Relaxed structures: Zr2InAl

Superlattices of Zr2InAl and Zr2InGa were built with (001) interfaces. Each has n planes of Al and then n of Ga, and n was varied. Indices refer to the conventional cell of the ordered crystal (Cmmm). On the tetragonal axes of the simpler crystal in which Al and In aren't told apart, (001) is of the type {100}. Each stands free: its atoms and lattice relaxed, so the two kinds of layer share one in-plane lattice. The two pure crystals are given unstrained, in the same structure.

Zr2InAl (Cmmm), relaxed in r2SCAN (VASP):
{"group": "Cmmm", "cell": {"a": 6.158, "b": 8.666, "c": 3.097}, "sites": [["Al", "2d", 0, 0, 0.5], ["In", "2c", 0, 0.5, 0.5], ["Zr", "4e", 0.25, 0.25, 0]]}

Zr2InAl (Cmmm), relaxed in OFR2 (VASP):
{"group": "Cmmm", "cell": {"a": 6.119, "b": 8.61, "c": 3.074}, "sites": [["Al", "2d", 0, 0, 0.5], ["In", "2c", 0, 0.5, 0.5], ["Zr", "4e", 0.25, 0.25, 0]]}

Zr4In2AlGa (Cmmm), 1 + 1 superlattice, relaxed in PBEsol (VASP):
{"group": "Cmmm", "cell": {"a": 6.127, "b": 8.485, "c": 6.142}, "sites": [["Al", "2d", 0, 0, 0.5], ["Ga", "2a", 0, 0, 0], ["In", "2b", 0, 0.5, 0], ["In", "2c", 0, 0.5, 0.5], ["Zr", "8m", 0.25, 0.25, 0.2492]]}

Zr4In2AlGa (Cmmm), 1 + 1 superlattice, relaxed in OFR2 (VASP):
{"group": "Cmmm", "cell": {"a": 6.121, "b": 8.537, "c": 6.152}, "sites": [["Al", "2a", 0, 0, 0], ["Ga", "2d", 0, 0, 0.5], ["In", "2b", 0, 0.5, 0], ["In", "2c", 0, 0.5, 0.5], ["Zr", "8m", 0.25, 0.25, 0.2508]]}

Zr4In2AlGa (Cmmm), 2 + 2 superlattice, relaxed in r2SCAN (VASP):
{"group": "Cmmm", "cell": {"a": 6.171, "b": 8.605, "c": 12.359}, "sites": [["Al", "4k", 0, 0, 0.3763], ["Ga", "4k", 0, 0, 0.1273], ["In", "4l", 0, 0.5, 0.1247], ["In", "4l", 0, 0.5, 0.3747], ["Zr", "4e", 0.25, 0.25, 0], ["Zr", "4f", 0.25, 0.25, 0.5], ["Zr", "8m", 0.25, 0.25, 0.249]]}

Zr4In2AlGa (Cmmm), 2 + 2 superlattice, relaxed in PBEsol (VASP):
{"group": "Cmmm", "cell": {"a": 6.114, "b": 8.507, "c": 12.273}, "sites": [["Al", "4k", 0, 0, 0.3759], ["Ga", "4k", 0, 0, 0.1268], ["In", "4l", 0, 0.5, 0.1246], ["In", "4l", 0, 0.5, 0.3746], ["Zr", "4e", 0.25, 0.25, 0], ["Zr", "4f", 0.25, 0.25, 0.5], ["Zr", "8m", 0.25, 0.25, 0.2489]]}

Zr2InGa (Cmmm), relaxed in PBEsol (VASP):
{"group": "Cmmm", "cell": {"a": 6.135, "b": 8.388, "c": 3.079}, "sites": [["Ga", "2d", 0, 0, 0.5], ["In", "2c", 0, 0.5, 0.5], ["Zr", "4e", 0.25, 0.25, 0]]}

Zr2InGa (Cmmm), relaxed in OFR2 (VASP):
{"group": "Cmmm", "cell": {"a": 6.124, "b": 8.446, "c": 3.084}, "sites": [["Ga", "2d", 0, 0, 0.5], ["In", "2c", 0, 0.5, 0.5], ["Zr", "4e", 0.25, 0.25, 0]]}
